Relaxed structures: Ge4Si3C

In Ge4Si3C, every Ge atom was replaced by Sn or Pb. Each began in the structure of Ge4Si3C, and the atoms and the lattice relaxed within its symmetry.

Ge4Si3C (P3m1), relaxed in PBEsol (Quantum ESPRESSO):
{"group": "P3m1", "cell": {"a": 3.733, "c": 12.424}, "sites": [["C", "1a", 0, 0, 0.9056], ["Ge", "1a", 0, 0, 0.0661], ["Ge", "1a", 0, 0, 0.4089], ["Ge", "1b", "1/3", "2/3", 0.6716], ["Ge", "1c", "2/3", "1/3", 0.1457], ["Si", "1a", 0, 0, 0.6004], ["Si", "1b", "1/3", "2/3", 0.8647], ["Si", "1c", "2/3", "1/3", 0.3371]]}

Ge4Si3C (P3m1), relaxed in MS2 (VASP):
{"group": "P3m1", "cell": {"a": 3.75, "c": 12.451}, "sites": [["C", "1a", 0, 0, 0.9059], ["Ge", "1a", 0, 0, 0.0673], ["Ge", "1a", 0, 0, 0.4083], ["Ge", "1b", "1/3", "2/3", 0.6708], ["Ge", "1c", "2/3", "1/3", 0.1457], ["Si", "1a", 0, 0, 0.6003], ["Si", "1b", "1/3", "2/3", 0.8642], ["Si", "1c", "2/3", "1/3", 0.3376]]}

Ge4Si3C (P3m1), relaxed in optB88-vdW (SIESTA):
{"group": "P3m1", "cell": {"a": 3.812, "c": 12.629}, "sites": [["C", "1a", 0, 0, 0.9061], ["Ge", "1a", 0, 0, 0.0671], ["Ge", "1a", 0, 0, 0.4085], ["Ge", "1b", "1/3", "2/3", 0.6704], ["Ge", "1c", "2/3", "1/3", 0.1456], ["Si", "1a", 0, 0, 0.6004], ["Si", "1b", "1/3", "2/3", 0.8641], ["Si", "1c", "2/3", "1/3", 0.3378]]}

Sn4Si3C (P3m1), unstable to distortion according to a learned potential, relaxed in r2SCAN (VASP):
{"group": "P3m1", "cell": {"a": 4.08, "c": 13.719}, "sites": [["C", "1a", 0, 0, 0.8946], ["Si", "1a", 0, 0, 0.6026], ["Si", "1b", "1/3", "2/3", 0.8632], ["Si", "1c", "2/3", "1/3", 0.3437], ["Sn", "1a", 0, 0, 0.0525], ["Sn", "1a", 0, 0, 0.4143], ["Sn", "1b", "1/3", "2/3", 0.6723], ["Sn", "1c", "2/3", "1/3", 0.1569]]}

Sn4Si3C (P3m1), unstable to distortion according to a learned potential, relaxed in PBEsol (Quantum ESPRESSO):
{"group": "P3m1", "cell": {"a": 4.032, "c": 13.736}, "sites": [["C", "1a", 0, 0, 0.8923], ["Si", "1a", 0, 0, 0.6028], ["Si", "1b", "1/3", "2/3", 0.8645], ["Si", "1c", "2/3", "1/3", 0.3433], ["Sn", "1a", 0, 0, 0.0497], ["Sn", "1a", 0, 0, 0.4156], ["Sn", "1b", "1/3", "2/3", 0.6746], ["Sn", "1c", "2/3", "1/3", 0.1573]]}

Sn4Si3C (P3m1), unstable to distortion according to a learned potential, relaxed in MS2 (VASP):
{"group": "P3m1", "cell": {"a": 4.061, "c": 13.737}, "sites": [["C", "1a", 0, 0, 0.8935], ["Si", "1a", 0, 0, 0.6028], ["Si", "1b", "1/3", "2/3", 0.864], ["Si", "1c", "2/3", "1/3", 0.3434], ["Sn", "1a", 0, 0, 0.0515], ["Sn", "1a", 0, 0, 0.4148], ["Sn", "1b", "1/3", "2/3", 0.6736], ["Sn", "1c", "2/3", "1/3", 0.1565]]}

Sn4Si3C (P3m1), unstable to distortion according to a learned potential, relaxed in optB88-vdW (SIESTA):
{"group": "P3m1", "cell": {"a": 4.146, "c": 13.957}, "sites": [["C", "1a", 0, 0, 0.8938], ["Si", "1a", 0, 0, 0.6027], ["Si", "1b", "1/3", "2/3", 0.8635], ["Si", "1c", "2/3", "1/3", 0.3442], ["Sn", "1a", 0, 0, 0.0521], ["Sn", "1a", 0, 0, 0.4146], ["Sn", "1b", "1/3", "2/3", 0.6722], ["Sn", "1c", "2/3", "1/3", 0.1569]]}
